Relaxed structures from a DFT study of interstitial Ti in Al2O3 (R-3c)

They can include metastable forms and reference structures, such as a clean host or a free molecule. Learned potentials proposed many of the starting structures, and made any amorphous part.

A periodic cell (Al76O114Ti, charge +3, atomic moments summing to 0.9 μB), relaxed in r2SCAN:
191
Lattice="7.1392 9.6176 4.3319 11.8987 -1.3739 -4.3319 -4.7595 10.9915 -4.3319" pbc="T T T"
O 7.861 8.133 -7.589
O 8.04 10.98 -7.586
O 5.477 9.681 -7.497
Al 7.161 9.598 -6.704
Al 7.14 6.864 -6.241
Al 9.528 10.996 -6.246
Al 4.752 10.986 -6.051
O 8.716 4.363 -5.39
O 6.204 5.499 -5.4
O 10.969 5.481 -5.426
O 4.025 6.753 -5.41
O 8.798 6.802 -5.417
O 1.647 8.347 -5.411
O 6.42 8.348 -5.402
O 11.187 8.355 -5.407
O 3.826 9.598 -5.368
O 8.603 9.627 -5.41
O 1.636 10.871 -5.402
O 6.425 10.878 -5.378
O 11.178 10.878 -5.415
O 4.023 12.494 -5.379
O 8.796 12.481 -5.413
O 10.978 13.743 -5.402
O 6.218 13.754 -5.409
O 8.795 15.006 -5.4
Al -0.007 8.242 -4.576
Al 4.766 8.215 -4.567
Al 9.528 8.259 -4.572
Al 2.352 12.371 -4.574
Al 7.158 12.385 -4.573
Al 11.893 12.367 -4.572
Al 9.511 16.478 -4.55
Al 7.113 4.141 -4.541
Al 11.92 4.157 -4.541
Al 4.754 5.492 -4.079
Al 9.503 5.523 -4.08
Al -2.379 9.618 -4.085
Al 2.361 9.597 -4.076
Al 7.164 9.612 -4.078
Al 11.889 9.618 -4.103
Al 9.525 13.745 -4.077
Al 4.75 13.766 -4.084
Al 11.954 1.408 -4.021
Al 11.916 17.808 -4.045
O 7.89 2.839 -3.27
O 10.441 4.12 -3.268
O -1.455 8.257 -3.252
O 5.494 9.49 -3.273
O 3.092 11.106 -3.274
O 12.608 11.097 -3.255
O 5.692 12.379 -3.277
O 15.004 15.226 -3.25
O 10.255 17.77 -3.257
O 10.292 1.265 -3.175
O 12.646 2.883 -3.224
O 5.681 4.109 -3.245
O 3.106 5.375 -3.24
O 7.862 5.388 -3.221
O 12.633 5.396 -3.241
O 0.727 6.98 -3.25
O 5.487 6.976 -3.235
O 10.253 6.987 -3.249
O 3.298 8.228 -3.24
O 8.066 8.248 -3.232
O 12.853 8.261 -3.245
O 0.727 9.503 -3.236
O 10.255 9.506 -3.248
O -1.657 11.104 -3.241
O 7.882 11.11 -3.246
O 0.915 12.365 -3.242
O 10.443 12.371 -3.242
O -1.662 13.63 -3.244
O 3.096 13.636 -3.249
O 7.871 13.634 -3.241
O 12.633 13.617 -3.232
O 5.485 15.23 -3.242
O 10.256 15.232 -3.241
O 8.067 16.492 -3.243
O 12.828 16.468 -3.238
O 8.039 0.012 -3.146
Al 4.76 10.992 -2.592
Al 4.753 2.744 -2.394
Al 9.523 2.773 -2.382
Al 14.291 2.755 -2.384
Al -2.388 6.922 -2.41
Al 2.373 6.859 -2.407
Al 7.141 6.872 -2.4
Al 11.881 6.863 -2.403
Al -0.006 10.988 -2.408
Al 9.531 10.992 -2.41
Al 14.191 11.022 -2.421
Al 2.37 15.123 -2.418
Al 7.138 15.124 -2.415
Al 11.9 15.105 -2.388
Al 9.492 19.216 -2.37
Al 4.753 -0.003 -1.915
Al 2.397 4.127 -1.912
Al 7.132 4.131 -1.91
Al 11.906 4.13 -1.903
Al -0.004 8.238 -1.932
Al 4.753 8.218 -1.941
Al 9.526 8.242 -1.929
Al 14.196 8.198 -1.903
Al 2.358 12.382 -1.945
Al 7.165 12.374 -1.946
Al 11.884 12.375 -1.917
Ti 16.695 12.447 -1.879
Al -0.002 16.468 -1.916
Al 4.757 16.5 -1.935
Al 9.517 16.477 -1.913
O 6.245 10.956 -1.155
O 4.049 12.289 -1.154
O 4.032 1.484 -1.076
O 1.447 2.706 -1.08
O 6.214 2.75 -1.086
O 4.027 4.007 -1.072
O 8.787 4.016 -1.084
O 1.653 5.598 -1.072
O 6.402 5.615 -1.076
O 11.163 5.611 -1.082
O 15.925 5.634 -1.076
O 3.832 6.871 -1.065
O 8.59 6.885 -1.073
O 13.35 6.852 -1.07
O 1.64 8.111 -1.078
O 11.18 8.13 -1.09
O 6.389 8.153 -1.06
O 15.935 8.241 -1.096
O 3.992 9.723 -1.147
O 8.815 9.729 -1.081
O 13.555 9.727 -1.093
O 1.489 10.998 -1.06
O 10.987 10.994 -1.077
O 8.789 12.247 -1.066
O 13.593 12.231 -1.087
O 6.401 13.825 -1.068
O 11.172 13.844 -1.069
O 1.646 13.856 -1.079
O 3.815 15.137 -1.095
O 8.592 15.103 -1.081
O 1.64 16.384 -1.08
O 6.412 16.376 -1.097
O 4.023 17.983 -1.091
O 6.214 19.232 -1.082
O -0.638 3.959 -1.046
O 15.805 10.805 -1.031
Al 2.351 9.575 -0.277
Al 7.192 9.608 -0.278
Al 4.737 13.799 -0.307
Al 2.402 1.362 -0.222
Al 4.757 5.489 -0.238
Al 9.513 5.505 -0.243
Al 11.886 9.61 -0.234
Al 9.523 13.736 -0.237
Al 2.388 17.853 -0.231
Al 4.767 10.989 -0.132
Al 4.752 2.749 0.249
Al 2.384 6.86 0.245
Al 7.138 6.858 0.234
Al 11.893 6.867 0.25
Al 16.656 9.596 0.158
Al 9.537 10.99 0.239
Al 2.359 15.13 0.229
Al 7.154 15.131 0.217
Al 14.244 10.978 0.282
O 3.296 13.704 1.047
O 5.482 15.054 1.013
O 5.479 4.233 1.087
O 3.307 5.507 1.102
O 8.058 5.501 1.08
O 5.493 6.748 1.083
O 10.242 6.763 1.077
O 3.107 8.382 1.097
O 7.834 8.367 1.089
O 12.627 8.356 1.08
O 10.434 9.613 1.085
O 5.554 9.682 1.11
O 7.85 10.848 1.093
O 3.24 10.942 1.112
O 12.613 10.876 1.087
O 5.503 12.285 1.097
O 10.234 12.473 1.1
O 8.055 13.746 1.084
Al 4.745 8.151 1.921
Al 9.535 8.234 1.925
Al 7.245 12.367 1.909
Al 4.754 10.967 2.181
Al 7.206 9.552 2.429
O 6.191 8.249 3.247
O 6.279 11.02 3.234
O 8.801 9.506 3.261

A periodic cell (Al32O48Ti, charge +2, atomic moments summing to 1.7 μB), relaxed in r2SCAN:
81
Lattice="-4.7595 -8.2436 0 -9.5189 0 0 -4.7595 -2.7479 -8.6638" pbc="T T T"
Al -14.272 -8.201 -8.397
Al -11.913 -4.087 -8.415
Al -7.122 -4.077 -8.407
O -11.031 -5.507 -7.658
O -8.779 -4.106 -7.674
O -13.317 -9.559 -7.563
O -8.778 -6.925 -7.568
O -13.57 -6.723 -7.571
O -6.196 -5.441 -7.571
O -13.536 -4.216 -7.566
O -11.201 -2.575 -7.566
O -6.391 -2.571 -7.553
O -8.708 -9.514 -7.543
O -15.947 -8.327 -7.547
O -11.028 -8.268 -7.544
Al -11.957 -6.799 -6.754
Al -7.05 -6.796 -6.73
Al -4.755 -2.795 -6.734
Al -9.516 -2.721 -6.724
Al -9.517 -8.219 -6.459
Al -16.577 -9.628 -6.208
Al -11.967 -9.634 -6.218
Al -14.26 -5.47 -6.241
Ti -9.536 -5.402 -6.168
O -14.972 -9.641 -5.404
O -10.229 -9.615 -5.416
O -7.992 -8.177 -5.402
O -12.616 -8.113 -5.425
O -15.169 -6.867 -5.41
O -12.575 -5.594 -5.413
O -7.692 -5.639 -5.362
O -5.463 -3.963 -5.401
O -10.338 -3.768 -5.359
O -12.843 -2.691 -5.409
O -8.061 -2.741 -5.397
O -10.405 -7.11 -5.308
Al -14.253 -8.211 -4.564
Al -11.895 -4.075 -4.551
Al -7.126 -4.092 -4.561
Al -9.516 -8.235 -4.154
Al -11.882 -6.866 -4.068
Al -9.528 -2.696 -4.054
Al -4.739 -2.739 -4.063
Al -7.097 -6.814 -4.041
O -6.224 -8.219 -3.25
O -13.538 -6.965 -3.273
O -11.131 -5.367 -3.264
O -3.801 -4.096 -3.275
O -6.396 -2.801 -3.261
O -6.384 -5.327 -3.241
O -8.584 -4.097 -3.247
O -11.172 -2.809 -3.193
O -8.78 -1.216 -3.232
O -10.992 -8.199 -3.11
O -8.738 -6.952 -3.146
O -4.039 -1.279 -3.145
Al -4.729 -5.465 -2.558
Al -9.501 -5.445 -2.38
Al -7.152 -1.358 -2.37
Al -2.361 -1.343 -2.361
Al -14.272 -8.224 -1.926
Al -11.868 -4.074 -1.922
Al -7.132 -4.077 -1.926
Al -9.515 -8.209 -1.712
O -12.782 -5.499 -1.152
O -7.834 -8.323 -1.058
O -5.507 -6.723 -1.136
O -10.237 -4.21 -1.066
O -5.446 -4.163 -1.145
O -7.881 -2.598 -1.098
O -10.435 -1.329 -1.06
O -12.654 -8.301 -1.029
O -10.221 -6.704 -1.018
O -8.019 -5.444 -1.039
O -3.106 -2.635 -1.033
O -5.713 -1.332 -1.039
Al -7.134 -6.85 -0.24
Al -11.869 -6.831 -0.233
Al -9.515 -2.715 -0.247
Al -4.77 -2.671 -0.222
Al -4.737 -5.455 -0.108

A periodic cell (Al76O114Ti, charge +2, atomic moments summing to 1.7 μB), relaxed in r2SCAN:
191
Lattice="7.1392 9.6176 4.3319 11.8987 -1.3739 -4.3319 -4.7595 10.9915 -4.3319" pbc="T T T"
O 7.858 8.137 -7.59
O 8.041 10.982 -7.585
O 5.475 9.671 -7.493
Al 7.159 9.599 -6.705
Al 7.15 6.861 -6.24
Al 9.526 10.997 -6.247
Al 4.747 10.987 -6.05
O 8.696 4.425 -5.369
O 6.195 5.504 -5.399
O 10.976 5.486 -5.425
O 4.021 6.754 -5.409
O 8.8 6.827 -5.421
O 1.646 8.345 -5.41
O 6.42 8.347 -5.4
O 11.189 8.36 -5.406
O 3.826 9.595 -5.361
O 8.601 9.632 -5.407
O 1.634 10.868 -5.397
O 6.422 10.876 -5.376
O 11.175 10.878 -5.414
O 4.021 12.493 -5.375
O 8.796 12.479 -5.409
O 10.974 13.743 -5.403
O 6.217 13.753 -5.41
O 8.793 15.006 -5.398
Al 11.908 4.13 -4.571
Al -0.01 8.238 -4.573
Al 4.766 8.214 -4.566
Al 9.529 8.262 -4.573
Al 2.351 12.37 -4.573
Al 7.156 12.385 -4.574
Al 11.891 12.367 -4.573
Al 9.507 16.476 -4.551
Al 7.123 4.142 -4.549
Al 4.756 5.491 -4.081
Al 9.495 5.522 -4.091
Al -2.38 9.61 -4.08
Al 2.36 9.596 -4.072
Al 7.161 9.613 -4.077
Al 11.89 9.62 -4.099
Al 9.522 13.745 -4.077
Al 4.749 13.766 -4.088
Al 11.912 17.806 -4.051
Al 11.954 1.416 -4.029
O 7.886 2.836 -3.268
O 10.441 4.117 -3.27
O 0.733 6.982 -3.255
O -1.457 8.251 -3.25
O 5.491 9.493 -3.27
O 3.091 11.105 -3.273
O 12.607 11.097 -3.253
O 5.691 12.379 -3.282
O 3.094 13.636 -3.255
O 14.998 15.23 -3.257
O 10.252 17.765 -3.255
O 10.29 1.255 -3.162
O 12.656 2.879 -3.209
O 5.682 4.109 -3.248
O 3.111 5.376 -3.241
O 7.857 5.396 -3.205
O 12.628 5.392 -3.245
O 5.485 6.978 -3.234
O 10.247 6.988 -3.249
O 3.298 8.229 -3.237
O 8.062 8.254 -3.227
O 12.846 8.256 -3.248
O 0.725 9.504 -3.235
O 10.252 9.508 -3.246
O -1.657 11.101 -3.24
O 7.88 11.111 -3.245
O 0.914 12.363 -3.245
O 10.44 12.37 -3.242
O -1.656 13.627 -3.24
O 7.869 13.634 -3.243
O 12.624 13.62 -3.238
O 5.483 15.232 -3.249
O 10.254 15.23 -3.239
O 8.065 16.49 -3.246
O 12.824 16.469 -3.237
O 8.037 -0.004 -3.124
Al 4.758 10.998 -2.583
Al 4.759 2.741 -2.398
Al 9.522 2.771 -2.391
Al 14.291 2.754 -2.383
Al -2.385 6.874 -2.413
Al 2.373 6.857 -2.406
Al 7.138 6.875 -2.396
Al 11.877 6.858 -2.408
Al -0.005 10.988 -2.405
Al 9.527 10.994 -2.405
Al 14.214 11.044 -2.432
Al 2.37 15.124 -2.421
Al 7.133 15.122 -2.412
Al 11.9 15.106 -2.388
Al 9.489 19.209 -2.365
Al 4.755 -0.006 -1.916
Al 2.396 4.119 -1.912
Al 7.133 4.134 -1.916
Al 11.905 4.127 -1.917
Al -0.012 8.234 -1.932
Al 4.751 8.222 -1.938
Al 9.522 8.243 -1.929
Al 14.191 8.202 -1.904
Al 2.361 12.388 -1.942
Al 7.159 12.378 -1.944
Al 11.887 12.372 -1.919
Ti 16.639 12.419 -1.855
Al -0.004 16.469 -1.919
Al 4.756 16.498 -1.936
Al 9.514 16.474 -1.914
O 6.243 10.954 -1.158
O 4.052 12.29 -1.162
O 4.039 1.48 -1.076
O 1.48 2.688 -1.086
O 6.214 2.75 -1.087
O 4.03 4.006 -1.074
O 8.786 4.016 -1.085
O 1.665 5.601 -1.074
O 6.398 5.617 -1.074
O 11.161 5.609 -1.085
O 15.921 5.624 -1.075
O 3.835 6.874 -1.066
O 8.587 6.889 -1.071
O 13.345 6.85 -1.071
O 1.64 8.114 -1.082
O 11.173 8.128 -1.089
O 6.388 8.155 -1.057
O 15.934 8.206 -1.102
O 3.994 9.726 -1.142
O 8.809 9.73 -1.076
O 13.529 9.716 -1.097
O 1.489 11.001 -1.059
O 10.98 10.995 -1.077
O 8.786 12.248 -1.068
O 13.591 12.231 -1.09
O 6.397 13.825 -1.076
O 11.17 13.843 -1.071
O 1.626 13.863 -1.103
O 3.808 15.141 -1.117
O 8.592 15.102 -1.083
O 1.635 16.387 -1.084
O 6.419 16.386 -1.117
O 4.022 17.981 -1.093
O 6.213 19.232 -1.081
O -0.563 3.94 -1.027
O 15.761 10.721 -0.987
Al 2.352 9.576 -0.273
Al 7.185 9.614 -0.268
Al 4.729 13.818 -0.274
Al 2.405 1.357 -0.224
Al 4.754 5.49 -0.239
Al 9.51 5.505 -0.246
Al 11.882 9.611 -0.236
Al 9.52 13.737 -0.236
Al 2.387 17.851 -0.229
Al 4.769 11.001 -0.123
Al 4.753 2.749 0.247
Al 2.375 6.856 0.242
Al 7.133 6.862 0.236
Al 11.889 6.865 0.247
Al 16.653 9.589 0.166
Al 9.528 10.994 0.245
Al 2.354 15.129 0.22
Al 7.144 15.13 0.222
Al 14.257 10.962 0.267
O 3.248 13.707 0.978
O 5.491 15.075 0.968
O 5.478 4.236 1.082
O 3.306 5.505 1.101
O 8.054 5.505 1.074
O 5.489 6.751 1.083
O 10.238 6.765 1.074
O 3.1 8.375 1.093
O 7.833 8.369 1.091
O 12.623 8.35 1.084
O 10.432 9.614 1.087
O 5.553 9.676 1.113
O 3.232 10.933 1.113
O 7.844 10.858 1.1
O 12.62 10.871 1.085
O 5.494 12.265 1.089
O 10.243 12.472 1.094
O 8.065 13.745 1.077
Al 4.738 8.155 1.926
Al 9.532 8.235 1.928
Al 7.222 12.394 1.932
Al 4.746 10.977 2.192
Al 7.2 9.559 2.432
O 6.193 8.243 3.248
O 6.273 11.007 3.244
O 8.8 9.5 3.262

A periodic cell (Al32O48Ti, charge +3, atomic moments summing to 0.9 μB), relaxed in r2SCAN:
81
Lattice="-4.7595 -8.2436 0 -9.5189 0 0 -4.7595 -2.7479 -8.6638" pbc="T T T"
Al -7.177 -4.075 -8.459
Al -9.559 -8.225 -8.446
Al -11.914 -4.088 -8.433
O -8.584 -9.571 -7.584
O -13.471 -9.529 -7.588
O -15.758 -8.367 -7.648
O -11.228 -8.348 -7.586
O -13.581 -6.881 -7.587
O -8.978 -6.728 -7.61
O -11.021 -5.432 -7.591
O -6.159 -5.419 -7.616
O -13.556 -4.226 -7.59
O -8.798 -4.236 -7.595
O -11.182 -2.599 -7.575
O -6.454 -2.595 -7.597
Al -11.85 -6.814 -6.784
Ti -7.217 -6.785 -6.809
Al -9.536 -2.808 -6.778
Al -4.782 -2.721 -6.761
Al -14.288 -8.234 -6.525
Al -11.854 -9.639 -6.258
Al -9.58 -5.461 -6.266
Al -16.743 -9.659 -6.248
Al -14.264 -5.382 -6.247
O -10.248 -9.712 -5.436
O -15.015 -9.561 -5.447
O -12.777 -8.178 -5.449
O -7.862 -8.138 -5.407
O -15.064 -6.931 -5.436
O -10.503 -6.868 -5.434
O -12.646 -5.614 -5.441
O -7.949 -5.561 -5.372
O -5.528 -3.975 -5.436
O -10.281 -3.943 -5.435
O -12.862 -2.752 -5.428
O -8.108 -2.703 -5.448
Al -9.552 -8.237 -4.589
Al -11.93 -4.094 -4.589
Al -7.163 -4.081 -4.589
Al -14.297 -8.212 -4.211
Al -11.911 -6.825 -4.089
Al -7.193 -6.844 -4.073
Al -9.53 -2.735 -4.088
Al -4.785 -2.728 -4.087
O -11.031 -8.239 -3.3
O -8.835 -6.984 -3.308
O -6.408 -5.376 -3.302
O -11.2 -5.332 -3.31
O -8.602 -4.088 -3.291
O -3.854 -4.101 -3.267
O -11.193 -2.799 -3.294
O -6.442 -2.834 -3.273
O -4.059 -1.241 -3.258
O -6.261 -8.178 -3.185
O -13.526 -6.95 -3.176
O -8.83 -1.268 -3.185
Al -9.543 -5.475 -2.617
Al -4.78 -5.447 -2.409
Al -7.148 -1.361 -2.406
Al -2.418 -1.353 -2.413
Al -9.546 -8.244 -1.965
Al -11.934 -4.082 -1.957
Al -7.149 -4.089 -1.968
Al -14.293 -8.21 -1.766
O -10.302 -6.742 -1.209
O -8.056 -5.509 -1.193
O -10.252 -4.169 -1.178
O -12.64 -8.347 -1.054
O -7.916 -8.312 -1.075
O -5.495 -6.717 -1.059
O -12.815 -5.45 -1.062
O -5.524 -4.216 -1.121
O -7.888 -2.637 -1.079
O -3.127 -2.613 -1.086
O -10.485 -1.333 -1.074
O -5.711 -1.344 -1.1
Al -11.91 -6.859 -0.274
Al -7.141 -6.839 -0.276
Al -9.538 -2.689 -0.3
Al -4.806 -2.727 -0.283
Al -9.53 -5.483 -0.173

A periodic cell (Al32O48Ti, charge +4), relaxed in HSE06:
81
Lattice="-4.7595 -8.2436 0 -9.5189 0 0 -4.7595 -2.7479 -8.6638" pbc="T T T"
Al -9.605 -8.268 -8.459
Al -7.224 -4.077 -8.455
Al -11.951 -4.106 -8.423
O -8.619 -9.586 -7.577
O -13.527 -9.52 -7.584
O -11.254 -8.357 -7.576
O -15.825 -8.293 -7.584
O -13.618 -6.885 -7.572
O -8.908 -6.766 -7.598
O -11.021 -5.465 -7.59
O -6.25 -5.48 -7.578
O -13.608 -4.257 -7.582
O -8.842 -4.257 -7.583
O -11.22 -2.591 -7.572
O -6.498 -2.606 -7.586
Al -11.884 -6.831 -6.773
Ti -7.298 -6.801 -6.8
Al -9.568 -2.805 -6.775
Al -4.822 -2.738 -6.752
Al -14.311 -8.235 -6.504
Al -16.778 -9.681 -6.234
Al -11.882 -9.65 -6.241
Al -14.289 -5.399 -6.225
Al -9.646 -5.434 -6.241
O -10.279 -9.723 -5.426
O -15.048 -9.566 -5.443
O -12.809 -8.185 -5.439
O -7.889 -8.133 -5.417
O -15.123 -6.932 -5.434
O -10.516 -6.87 -5.439
O -12.667 -5.626 -5.435
O -7.927 -5.607 -5.423
O -5.56 -3.988 -5.433
O -10.318 -3.942 -5.427
O -12.898 -2.766 -5.421
O -8.143 -2.718 -5.446
Al -9.591 -8.246 -4.577
Al -11.968 -4.101 -4.572
Al -7.181 -4.08 -4.576
Al -14.326 -8.231 -4.196
Al -11.945 -6.83 -4.076
Al -9.562 -2.747 -4.076
Al -4.814 -2.733 -4.076
Al -7.21 -6.87 -4.032
O -11.062 -8.24 -3.291
O -8.865 -6.985 -3.306
O -6.442 -5.386 -3.295
O -11.231 -5.341 -3.301
O -8.628 -4.113 -3.307
O -3.888 -4.111 -3.256
O -11.226 -2.812 -3.284
O -6.469 -2.848 -3.26
O -4.09 -1.241 -3.255
O -6.289 -8.2 -3.167
O -13.562 -6.965 -3.172
O -8.868 -1.286 -3.17
Al -9.575 -5.479 -2.608
Al -4.809 -5.463 -2.411
Al -7.184 -1.371 -2.403
Al -2.458 -1.373 -2.405
Al -9.585 -8.241 -1.956
Al -11.968 -4.096 -1.952
Al -7.177 -4.103 -1.955
Al -14.34 -8.237 -1.749
O -10.347 -6.74 -1.181
O -8.093 -5.518 -1.187
O -10.286 -4.176 -1.167
O -7.958 -8.324 -1.065
O -5.538 -6.735 -1.056
O -12.851 -5.467 -1.051
O -5.544 -4.232 -1.093
O -7.915 -2.655 -1.066
O -3.168 -2.626 -1.078
O -5.753 -1.343 -1.095
O -12.685 -8.373 -1.045
O -10.53 -1.358 -1.045
Al -11.965 -6.891 -0.286
Al -7.184 -6.852 -0.269
Al -9.565 -2.706 -0.295
Al -4.846 -2.714 -0.31
Al -9.561 -5.481 -0.162

A periodic cell (Al32O48Ti, charge +3, net moment 1 μB), relaxed in HSE06:
81
Lattice="-4.7595 -8.2436 0 -9.5189 0 0 -4.7595 -2.7479 -8.6638" pbc="T T T"
Al -14.27 -8.202 -8.406
Al -11.909 -4.09 -8.405
Al -7.117 -4.081 -8.406
O -13.314 -9.556 -7.561
O -15.943 -8.342 -7.554
O -8.777 -6.905 -7.555
O -13.573 -6.723 -7.568
O -10.975 -5.503 -7.587
O -6.204 -5.445 -7.56
O -13.534 -4.222 -7.56
O -8.791 -4.145 -7.618
O -11.2 -2.58 -7.56
O -8.711 -9.51 -7.547
O -11.025 -8.263 -7.547
O -6.397 -2.572 -7.547
Al -11.976 -6.817 -6.749
Al -7.033 -6.826 -6.748
Al -4.757 -2.797 -6.739
Al -9.52 -2.679 -6.729
Al -9.515 -8.232 -6.47
Al -16.588 -9.632 -6.211
Al -11.96 -9.632 -6.217
Al -14.267 -5.462 -6.235
Ti -9.481 -5.389 -6.192
O -14.975 -9.662 -5.404
O -10.229 -9.585 -5.409
O -7.993 -8.17 -5.409
O -12.603 -8.104 -5.421
O -10.362 -7.019 -5.351
O -15.2 -6.86 -5.406
O -12.581 -5.598 -5.413
O -7.775 -5.62 -5.379
O -5.474 -3.953 -5.4
O -10.31 -3.842 -5.385
O -12.845 -2.694 -5.409
O -8.068 -2.742 -5.4
Al -14.257 -8.214 -4.564
Al -11.901 -4.077 -4.551
Al -7.117 -4.066 -4.537
Al -9.512 -8.226 -4.159
Al -11.895 -6.854 -4.059
Al -4.733 -2.731 -4.056
Al -7.097 -6.821 -4.033
Al -9.524 -2.699 -4.049
O -6.226 -8.224 -3.253
O -13.547 -6.966 -3.278
O -11.128 -5.364 -3.271
O -6.396 -5.323 -3.258
O -3.803 -4.095 -3.275
O -6.395 -2.795 -3.257
O -8.734 -6.945 -3.152
O -8.583 -4.095 -3.245
O -11.172 -2.819 -3.211
O -8.781 -1.22 -3.232
O -10.987 -8.187 -3.124
O -4.041 -1.272 -3.139
Al -4.737 -5.467 -2.569
Al -9.503 -5.445 -2.375
Al -7.153 -1.35 -2.368
Al -2.357 -1.348 -2.365
Al -14.272 -8.228 -1.925
Al -11.867 -4.078 -1.923
Al -7.14 -4.078 -1.918
Al -9.514 -8.212 -1.713
O -12.785 -5.5 -1.155
O -5.515 -6.726 -1.147
O -10.237 -4.211 -1.066
O -5.453 -4.164 -1.148
O -7.864 -2.602 -1.074
O -10.437 -1.334 -1.059
O -12.65 -8.308 -1.032
O -7.843 -8.336 -1.039
O -10.219 -6.708 -1.021
O -8.022 -5.447 -1.037
O -3.103 -2.634 -1.03
O -5.707 -1.335 -1.023
Al -4.766 -2.688 -0.262
Al -7.135 -6.855 -0.244
Al -11.867 -6.837 -0.243
Al -9.515 -2.716 -0.246
Al -4.742 -5.463 -0.121

A periodic cell (Al32O48Ti, charge +2, net moment 2 μB), relaxed in HSE06:
81
Lattice="-4.7595 -8.2436 0 -9.5189 0 0 -4.7595 -2.7479 -8.6638" pbc="T T T"
Al -9.521 -8.263 -8.441
Al -11.911 -4.114 -8.44
Al -7.121 -4.116 -8.441
Al -14.277 -8.243 -8.241
O -8.752 -6.758 -7.666
O -10.988 -5.527 -7.662
O -8.805 -4.202 -7.661
O -8.599 -9.613 -7.577
O -11.16 -8.359 -7.573
O -6.214 -5.486 -7.575
O -13.54 -4.235 -7.576
O -11.179 -2.644 -7.573
O -6.415 -2.641 -7.576
O -13.343 -9.623 -7.539
O -15.938 -8.367 -7.539
O -13.55 -6.744 -7.539
Al -4.759 -2.75 -6.754
Al -11.902 -6.882 -6.746
Al -7.121 -6.869 -6.748
Al -9.529 -2.739 -6.748
Al -9.507 -5.497 -6.624
Al -11.901 -9.631 -6.25
Al -16.668 -9.613 -6.25
Al -14.265 -5.492 -6.25
O -10.407 -6.9 -5.475
O -7.836 -5.568 -5.48
O -10.303 -4.031 -5.471
O -10.264 -9.757 -5.415
O -15.007 -9.738 -5.408
O -12.622 -8.135 -5.406
O -7.874 -8.112 -5.401
O -15.195 -6.873 -5.41
O -12.602 -5.617 -5.397
O -5.457 -4.011 -5.416
O -8.084 -2.77 -5.4
O -12.838 -2.722 -5.413
Al -9.518 -8.33 -4.59
Al -14.275 -8.247 -4.574
Al -11.975 -4.078 -4.582
Al -7.067 -4.085 -4.596
Ti -9.519 -5.497 -4.331
Al -11.97 -6.91 -4.067
Al -7.062 -6.916 -4.081
Al -9.519 -2.664 -4.073
Al -4.763 -2.748 -4.089
O -10.954 -8.225 -3.263
O -6.435 -5.378 -3.266
O -3.842 -4.122 -3.253
O -11.164 -2.883 -3.262
O -6.416 -2.86 -3.257
O -4.03 -1.257 -3.255
O -6.199 -8.273 -3.25
O -13.581 -6.984 -3.247
O -8.734 -6.965 -3.193
O -11.201 -5.427 -3.183
O -8.63 -4.094 -3.188
O -8.774 -1.237 -3.248
Al -4.772 -5.503 -2.413
Al -7.137 -1.364 -2.413
Al -2.369 -1.382 -2.414
Al -9.531 -5.498 -2.039
Al -9.509 -8.256 -1.915
Al -14.279 -8.245 -1.909
Al -11.916 -4.126 -1.915
Al -7.136 -4.113 -1.917
O -12.622 -8.354 -1.087
O -7.858 -8.351 -1.091
O -5.497 -6.76 -1.087
O -12.823 -5.509 -1.088
O -5.487 -4.251 -1.124
O -7.878 -2.636 -1.091
O -3.1 -2.628 -1.125
O -10.438 -1.382 -1.087
O -5.694 -1.372 -1.124
O -10.232 -6.793 -1.002
O -8.049 -5.468 -1.002
O -10.285 -4.237 -0.997
Al -4.761 -2.752 -0.421
Al -11.916 -6.879 -0.222
Al -7.126 -6.881 -0.223
Al -9.516 -2.732 -0.222

A periodic cell (Al32O48Ti, charge +1, net moment 1 μB), relaxed in HSE06:
81
Lattice="-4.7595 -8.2436 0 -9.5189 0 0 -4.7595 -2.7479 -8.6638" pbc="T T T"
Al -9.523 -8.256 -8.431
Al -11.91 -4.111 -8.433
Al -7.123 -4.121 -8.433
Al -14.281 -8.242 -8.281
O -13.347 -9.62 -7.564
O -8.601 -9.615 -7.581
O -15.94 -8.358 -7.562
O -11.167 -8.361 -7.578
O -8.769 -6.751 -7.628
O -13.549 -6.75 -7.563
O -10.994 -5.517 -7.63
O -6.212 -5.495 -7.581
O -13.546 -4.233 -7.582
O -8.802 -4.205 -7.632
O -11.177 -2.631 -7.582
O -6.411 -2.64 -7.582
Al -11.907 -6.888 -6.732
Al -7.124 -6.871 -6.73
Al -9.529 -2.725 -6.736
Al -4.759 -2.75 -6.746
Al -9.529 -5.477 -6.56
Al -16.667 -9.616 -6.253
Al -11.895 -9.624 -6.254
Al -14.274 -5.494 -6.255
O -10.257 -9.76 -5.415
O -15.008 -9.697 -5.419
O -12.646 -8.148 -5.415
O -7.868 -8.129 -5.424
O -10.472 -6.982 -5.416
O -15.176 -6.882 -5.415
O -12.62 -5.619 -5.427
O -7.755 -5.601 -5.42
O -5.465 -4.011 -5.418
O -10.325 -3.911 -5.433
O -12.839 -2.73 -5.418
O -8.068 -2.748 -5.43
Al -9.506 -8.329 -4.566
Al -14.278 -8.24 -4.57
Al -11.969 -4.1 -4.581
Al -7.083 -4.071 -4.578
Ti -9.518 -5.497 -4.327
Al -11.955 -6.923 -4.086
Al -7.068 -6.895 -4.082
Al -4.759 -2.754 -4.093
Al -9.53 -2.665 -4.097
O -6.198 -8.265 -3.246
O -10.969 -8.246 -3.235
O -8.711 -7.088 -3.232
O -13.573 -6.983 -3.246
O -11.287 -5.394 -3.244
O -6.418 -5.376 -3.236
O -3.862 -4.113 -3.248
O -8.562 -4.009 -3.248
O -11.169 -2.866 -3.241
O -6.391 -2.846 -3.248
O -4.029 -1.299 -3.245
O -8.78 -1.234 -3.249
Al -4.764 -5.5 -2.408
Al -7.142 -1.37 -2.409
Al -2.37 -1.38 -2.41
Al -9.51 -5.518 -2.101
Al -9.508 -8.271 -1.928
Al -14.278 -8.245 -1.917
Al -11.914 -4.124 -1.933
Al -7.13 -4.107 -1.931
O -12.627 -8.354 -1.081
O -7.86 -8.364 -1.081
O -5.492 -6.762 -1.082
O -12.825 -5.5 -1.082
O -5.489 -4.245 -1.1
O -7.87 -2.634 -1.085
O -3.098 -2.637 -1.101
O -10.436 -1.38 -1.082
O -5.69 -1.375 -1.099
O -10.235 -6.79 -1.03
O -8.044 -5.478 -1.033
O -10.268 -4.244 -1.035
Al -4.756 -2.752 -0.378
Al -11.914 -6.874 -0.23
Al -7.127 -6.884 -0.23
Al -9.515 -2.739 -0.232
